Crystal record: Er3Ni6Ga2 (Im-3m)

The starting structure is Materials Project mp-1190853.

Method
VASP relaxed the atoms and the lattice in PBE, with PBE PAW potentials (Ni_pv, Ga_d, Er_3), a 520 eV cutoff, Gaussian smearing of 0.1 eV and 4×4×4 k-points along the computed cell's own vectors. The spins are collinear and spin–orbit coupling is left out, so no moment has an orbital part. An atom's moment is the part within a sphere round it, so the atoms' moments needn't add up to the cell's.

Computing times, on virtual CPUs of a shared Intel Xeon server
Method | k-points | Work | Runs | Total CPU time
PBE (VASP) | 4×4×4 | 1 cell of 22 atoms, relaxed | 4 | 4.2 h
A total includes any relaxation, mostly from another method's geometry, and further runs for band edges, spin states, other properties or references, whose cells and meshes can differ.

The 4f electrons of Er are frozen in the core, as in Er³⁺, so no computed moment includes theirs. By Hund's rules the free ion has 9 μB, from spin and orbit together, and a crystal's field can lower that. The PBE formation energy is against the pure elements, each relaxed by the same method, and has no fitted corrections. In a test on known compounds, such values lay typically 0.05 eV per atom from measured enthalpies, and over 0.18 in one case of ten. It doesn't show whether the crystal is stable against other compounds.

Structure
The crystal is cubic, Im-3m (No. 229), with a = 8.834 Å. These and the sites are of the conventional cell, and the computed one has 22 atoms.

Element | Site | Position | Spin moment in PBE, without the 4f electrons of Er (μB)
Ni | 24h | 0, 0.3372, 0.3372 | 0.00
Ga | 8c | 1/4, 1/4, 1/4 | 0.00
Er | 12e | 0, 0, 0.2911 | 0.00

Results
Net spin moment of the 22-atom cell, without the 4f electrons of Er: PBE gives 0.00 μB
Formation energy: PBE gives −0.572 eV/atom
Volume: PBE gives 15.67 Å³ per atom

In PBE the state given has no atom with a moment of 0.1 μB or more, and no gap or one of under 0.1 eV. Its spins started with sizes of 1.5 μB on Ni. The crystal was first relaxed from a start with parallel spins, and two other patterns of signs were then tried at that geometry. Both ended with much the same moments as the first. An order that wasn't tried may lie lower. The relaxation kept the symmetry of the atoms and their starting spins. Any distortions of under 0.02 Å were then averaged out.